Relaxed structures: In3GaSb4

In In3GaSb4, one Ga atom in 4 was replaced by B or Pb. All runs used one cell of 32 atoms, in which the atoms and the lattice relaxed.

In3GaSb4 (I-42m), relaxed in r2SCAN+rVV10:
{"group": "I-42m", "cell": {"a": 6.426, "c": 12.783}, "sites": [["Ga", "2b", 0, 0, 0.5], ["In", "2a", 0, 0, 0], ["In", "4d", 0, 0.5, 0.25], ["Sb", "8i", 0.2384, 0.2384, 0.3795]]}

In3GaSb4 (I-42m), relaxed in HISS:
{"group": "I-42m", "cell": {"a": 6.403, "c": 12.78}, "sites": [["Ga", "2b", 0, 0, 0.5], ["In", "2a", 0, 0, 0], ["In", "4d", 0, 0.5, 0.25], ["Sb", "8i", 0.239, 0.239, 0.3792]]}

In3GaSb4 (I-42m), relaxed in HSE06:
{"group": "I-42m", "cell": {"a": 6.447, "c": 12.874}, "sites": [["Ga", "2b", 0, 0, 0.5], ["In", "2a", 0, 0, 0], ["In", "4d", 0, 0.5, 0.25], ["Sb", "8i", 0.2391, 0.2391, 0.3792]]}

B substituting for Ga in In3GaSb4 (I-42m), 1 in 4, relaxed in r2SCAN:
{"group": "I-4m2", "cell": {"a": 9.058, "c": 25.431}, "sites": [["B", "2b", 0, 0, 0.5], ["Ga", "2a", 0, 0, 0], ["Ga", "2c", 0, 0.5, 0.25], ["Ga", "2d", 0, 0.5, 0.75], ["In", "4e", 0, 0, 0.2442], ["In", "4f", 0, 0.5, 0.5007], ["In", "16j", 0.2424, 0.2429, 0.3773], ["Sb", "8i", 0, 0.2146, 0.4472], ["Sb", "8i", 0, 0.2384, 0.939], ["Sb", "8i", 0, 0.2574, 0.6915], ["Sb", "8i", 0, 0.2685, 0.1857]]}

B substituting for Ga in In3GaSb4 (I-42m), 1 in 4, relaxed in PBEsol:
{"group": "I-4m2", "cell": {"a": 9.014, "c": 25.284}, "sites": [["B", "2b", 0, 0, 0.5], ["Ga", "2a", 0, 0, 0], ["Ga", "2c", 0, 0.5, 0.25], ["Ga", "2d", 0, 0.5, 0.75], ["In", "4e", 0, 0, 0.2436], ["In", "4f", 0, 0.5, 0.5006], ["In", "16j", 0.2418, 0.2424, 0.3775], ["Sb", "8i", 0, 0.2139, 0.4476], ["Sb", "8i", 0, 0.2386, 0.9388], ["Sb", "8i", 0, 0.2566, 0.6918], ["Sb", "8i", 0, 0.2689, 0.1853]]}

B substituting for Ga in In3GaSb4 (I-42m), 1 in 4, relaxed in r2SCAN+rVV10:
{"group": "I-4m2", "cell": {"a": 9.013, "c": 25.294}, "sites": [["B", "2b", 0, 0, 0.5], ["Ga", "2a", 0, 0, 0], ["Ga", "2c", 0, 0.5, 0.25], ["Ga", "2d", 0, 0.5, 0.75], ["In", "4e", 0, 0, 0.2438], ["In", "4f", 0, 0.5, 0.5005], ["In", "16j", 0.2422, 0.2426, 0.3773], ["Sb", "8i", 0, 0.2146, 0.4472], ["Sb", "8i", 0, 0.2385, 0.939], ["Sb", "8i", 0, 0.2571, 0.6917], ["Sb", "8i", 0, 0.2688, 0.1855]]}

B substituting for Ga in In3GaSb4 (I-42m), 1 in 4, relaxed in HISS:
{"group": "I-4m2", "cell": {"a": 8.974, "c": 25.302}, "sites": [["B", "2b", 0, 0, 0.5], ["Ga", "2a", 0, 0, 0], ["Ga", "2c", 0, 0.5, 0.25], ["Ga", "2d", 0, 0.5, 0.75], ["In", "4e", 0, 0, 0.2445], ["In", "4f", 0, 0.5, 0.5005], ["In", "16j", 0.2427, 0.2431, 0.3773], ["Sb", "8i", 0, 0.2148, 0.447], ["Sb", "8i", 0, 0.2391, 0.939], ["Sb", "8i", 0, 0.257, 0.6914], ["Sb", "8i", 0, 0.2678, 0.1857]]}

B substituting for Ga in In3GaSb4 (I-42m), 1 in 4, relaxed in HSE06:
{"group": "I-4m2", "cell": {"a": 9.035, "c": 25.466}, "sites": [["B", "2b", 0, 0, 0.5], ["Ga", "2a", 0, 0, 0], ["Ga", "2c", 0, 0.5, 0.25], ["Ga", "2d", 0, 0.5, 0.75], ["In", "4e", 0, 0, 0.2442], ["In", "4f", 0, 0.5, 0.5006], ["In", "16j", 0.2424, 0.2427, 0.3774], ["Sb", "8i", 0, 0.2142, 0.4473], ["Sb", "8i", 0, 0.239, 0.9389], ["Sb", "8i", 0, 0.2567, 0.6915], ["Sb", "8i", 0, 0.2681, 0.1855]]}

Pb substituting for Ga in In3GaSb4 (I-42m), 1 in 4, relaxed in r2SCAN:
{"group": "I-4m2", "cell": {"a": 9.211, "c": 25.952}, "sites": [["Ga", "2a", 0, 0, 0], ["Ga", "2c", 0, 0.5, 0.25], ["Ga", "2d", 0, 0.5, 0.75], ["In", "4e", 0, 0, 0.2541], ["In", "4f", 0, 0.5, 0.5008], ["In", "16j", 0.2439, 0.2454, 0.873], ["Pb", "2b", 0, 0, 0.5], ["Sb", "8i", 0, 0.2376, 0.94], ["Sb", "8i", 0, 0.2564, 0.1928], ["Sb", "8i", 0, 0.2593, 0.4332], ["Sb", "8i", 0, 0.2644, 0.6886]]}

Pb substituting for Ga in In3GaSb4 (I-42m), 1 in 4, relaxed in PBEsol:
{"group": "I-4m2", "cell": {"a": 9.169, "c": 25.766}, "sites": [["Ga", "2a", 0, 0, 0], ["Ga", "2c", 0, 0.5, 0.25], ["Ga", "2d", 0, 0.5, 0.75], ["In", "4e", 0, 0, 0.2535], ["In", "4f", 0, 0.5, 0.5014], ["In", "16j", 0.2439, 0.2462, 0.873], ["Pb", "2b", 0, 0, 0.5], ["Sb", "8i", 0, 0.2374, 0.9399], ["Sb", "8i", 0, 0.2571, 0.1924], ["Sb", "8i", 0, 0.259, 0.4335], ["Sb", "8i", 0, 0.2636, 0.6889]]}

Pb substituting for Ga in In3GaSb4 (I-42m), 1 in 4, relaxed in r2SCAN+rVV10:
{"group": "I-4m2", "cell": {"a": 9.164, "c": 25.805}, "sites": [["Ga", "2a", 0, 0, 0], ["Ga", "2c", 0, 0.5, 0.25], ["Ga", "2d", 0, 0.5, 0.75], ["In", "4e", 0, 0, 0.2544], ["In", "4f", 0, 0.5, 0.5009], ["In", "16j", 0.2437, 0.2451, 0.8729], ["Pb", "2b", 0, 0, 0.5], ["Sb", "8i", 0, 0.2374, 0.9401], ["Sb", "8i", 0, 0.2562, 0.1929], ["Sb", "8i", 0, 0.2596, 0.4332], ["Sb", "8i", 0, 0.2648, 0.6885]]}

Pb substituting for Ga in In3GaSb4 (I-42m), 1 in 4, relaxed in HSE06:
{"group": "I-4m2", "cell": {"a": 9.187, "c": 26.006}, "sites": [["Ga", "2a", 0, 0, 0], ["Ga", "2c", 0, 0.5, 0.25], ["Ga", "2d", 0, 0.5, 0.75], ["In", "4e", 0, 0, 0.2546], ["In", "4f", 0, 0.5, 0.5004], ["In", "16j", 0.2442, 0.2446, 0.873], ["Pb", "2b", 0, 0, 0.5], ["Sb", "8i", 0, 0.2384, 0.94], ["Sb", "8i", 0, 0.2554, 0.193], ["Sb", "8i", 0, 0.26, 0.4332], ["Sb", "8i", 0, 0.2644, 0.6883]]}
